Relaxed structures: Pb2HfSnO6

The amount of N in Pb2HfSnO6 was varied, by putting it in place of one O atom (site 5 of 5) in cells of 20 and 10 atoms. In each cell the atoms and the lattice relaxed.

N substituting for O (site 5 of 5) in Pb2HfSnO6 (Amm2), 8.33% N, spin-polarized, relaxed in PBE (VASP):
20
Lattice="4.1491 4.1617 4.21 4.1491 -4.1617 -4.21 -4.1491 4.1617 -4.21" pbc="T T T"
O 0.003 0 -4.267
Hf 2.075 0 -4.317
O 2.075 2.09 -4.169
O 0.002 4.162 -4.117
O 4.148 4.162 -4.117
Pb 4.222 -2.11 -2.601
Pb -0.073 2.11 -2.601
Pb 4.222 2.11 -2.601
N -2.075 4.162 -2.259
O 2.075 0 -2.219
O 2.075 4.162 -2.241
Hf 2.075 4.162 -0.256
Sn 2.075 0 -0.215
Sn 6.224 0 -0.18
O -0.003 4.162 -0.057
O 2.075 2.098 -0.043
O 6.224 2.071 0.041
O 2.075 6.226 -0.043
Pb 4.076 2.052 1.609
O 2.075 4.162 1.98

N substituting for O (site 5 of 5) in Pb2HfSnO6 (Amm2), 16.7% N, spin-polarized, relaxed in PBE (VASP):
10
Lattice="4.1757 0 0 0 4.1387 4.2336 0 -4.1387 4.2336" pbc="T T T"
O 0 0 0.009
N 2.088 0 1.96
Hf 2.088 0 4.143
O 2.088 -2.069 4.203
O 0 0 4.221
O 2.088 2.069 4.203
Pb 0 -2.233 5.882
Pb 0 2.233 5.882
O 2.088 0 6.224
Sn 2.088 0 8.231
